Tetragonal Sc2Ti2GaGe from first principles

Sc2Ti2GaGe was built from ScTiSi (P4/nmm) by replacing Si by Ge, then making a 1 + 1 superlattice of Ge and Ga (001) planes (on the ordered crystal's own axes).

VASP relaxed the cell in r2SCAN, with PBE PAW potentials (Sc_sv, Ti_sv, Ga_d, Ge_d), a 500 eV cutoff, Gaussian smearing of 0.1 eV. That geometry also served for PBEsol+SOC (VASP). A copy was also relaxed with PBEsol (VASP) and the machine-learned potential PET-OMat-S.

Computing times, on virtual CPUs of a shared Intel Xeon server
Method | k-points | One run
r2SCAN (VASP) | 9×9×5 | not given
PBEsol (VASP) | 9×9×5 | not given
PBEsol+SOC (VASP) | 9×9×5 | not given
rSCAN (VASP) | 9×9×5 | not given
PET-OMat-S | n/a | under 1 s on 1 CPU
PBEsol+DMFT (w2dynamics) | 10×10×6 | 8.2 min on 8 CPUs
One run is the wall time to compute the 6-atom cell from scratch, at fixed geometry with those k-points, plus any analysis of its bands, orbitals and charges, which differs between methods. DMFT's k-points and times are for primitive cells, which can have fewer atoms, and one run covers its bands and all the iterations of its loop.

r2SCAN tends to overstate a metal's moments. Optical values are for the mean permittivity over polarisations, from direct transitions, broadened by 0.1 eV or more, and lack excitons, local fields and phonons. They have a k-mesh of their own (16×16×8), which can leave them a few per cent off. Free electrons have Gaussian fillings of 0.2 eV here, and an assumed damping of 0.1 eV. In tests on known metals, the reflectance of orange or red light was typically 5 points off, but up to 30 in coloured ones such as copper and gold. In tests on known crystals, the index and extinction at 193 nm were typically 0.1 off, and at times 0.6. The spins were started parallel, and another order may lie lower.

The crystal is tetragonal (P4mm). Its primitive cell in extended XYZ format, in Å:
6
Lattice="3.917 0 0 0 3.917 0 0 0 7.3934" pbc="T T T"
Ga 1.958 0 5.44
Ge 0 1.958 1.937
Sc 1.958 0 2.553
Sc 0 1.958 4.845
Ti 0 0 0.006
Ti 1.958 1.958 0.006

At 0 K, PET-OMat-S finds no imaginary vibration in a supercell of 24 atoms.

Property | r2SCAN | PBEsol | PBEsol+SOC | PET-OMat-S
Formation energy (eV/atom) | −0.673 | −0.612 | n/a | −0.577
Spin moment per atom (μB) | 0.26 | 0.07 | 0.10 | n/a
Volume per atom (Å³) | 18.91 | 18.21 | n/a | 18.95
Reflectance at 589 nm (%) | 49.9 | 53.1 | n/a | n/a
Refractive index at 589 nm | 3.06 | 2.92 | n/a | n/a
Extinction coefficient at 193 nm | 2.30 | 2.42 | n/a | n/a

It has no band gap in r2SCAN, and the states at the Fermi level are mainly Sc d and Ti d. Dynamical mean-field theory (PBEsol+DMFT in w2dynamics; U = 3.7 eV and J = 0.57 eV on Ti d) describes the paramagnet at 600 K. Such results depend on U and J. The paramagnet is a Fermi liquid. It has a mass enhancement of 1.3 and no large unscreened d moment.